Relaxed structures: Ac2VAlO6

In Ac2VAlO6, one Al atom in 4 was replaced by Cd or Pb. All runs used one cell of 40 atoms, in which the atoms and the lattice relaxed.

Ac2VAlO6 (Fm-3m), spin-polarized, relaxed in r2SCAN:
{"group": "Fm-3m", "cell": {"a": 7.826}, "sites": [["Ac", "8c", 0.25, 0.25, 0.25], ["Al", "4a", 0, 0, 0], ["O", "24e", 0, 0, 0.2439], ["V", "4b", 0, 0, 0.5]]}

Ac2VAlO6 (Fm-3m), spin-polarized, relaxed in PBEsol:
{"group": "Fm-3m", "cell": {"a": 7.774}, "sites": [["Ac", "8c", 0.25, 0.25, 0.25], ["Al", "4a", 0, 0, 0], ["O", "24e", 0, 0, 0.2447], ["V", "4b", 0, 0, 0.5]]}

Cd substituting for Al in Ac2VAlO6 (Fm-3m), 1 in 4, spin-polarized, relaxed in r2SCAN:
{"group": "Pm-3m", "cell": {"a": 7.921}, "sites": [["Ac", "8g", 0.2536, 0.2536, 0.2536], ["Al", "3c", 0, 0.5, 0.5], ["Cd", "1a", 0, 0, 0], ["O", "6e", 0, 0, 0.2689], ["O", "6f", 0.2418, 0.5, 0.5], ["O", "12h", 0, 0.2569, 0.5], ["V", "1b", 0.5, 0.5, 0.5], ["V", "3d", 0, 0, 0.5]]}

Cd substituting for Al in Ac2VAlO6 (Fm-3m), 1 in 4, spin-polarized, relaxed in PBEsol:
{"group": "Pm-3m", "cell": {"a": 7.866}, "sites": [["Ac", "8g", 0.2523, 0.2523, 0.2523], ["Al", "3c", 0, 0.5, 0.5], ["Cd", "1a", 0, 0, 0], ["O", "6e", 0, 0, 0.2678], ["O", "6f", 0.2449, 0.5, 0.5], ["O", "12h", 0, 0.2566, 0.5], ["V", "1b", 0.5, 0.5, 0.5], ["V", "3d", 0, 0, 0.5]]}

Pb substituting for Al in Ac2VAlO6 (Fm-3m), 1 in 4, spin-polarized, relaxed in r2SCAN:
{"group": "Pm-3m", "cell": {"a": 7.949}, "sites": [["Ac", "8g", 0.2569, 0.2569, 0.2569], ["Al", "3c", 0, 0.5, 0.5], ["O", "6e", 0, 0, 0.2592], ["O", "6f", 0.2424, 0.5, 0.5], ["O", "12h", 0, 0.2584, 0.5], ["Pb", "1a", 0, 0, 0], ["V", "1b", 0.5, 0.5, 0.5], ["V", "3d", 0, 0, 0.5]]}
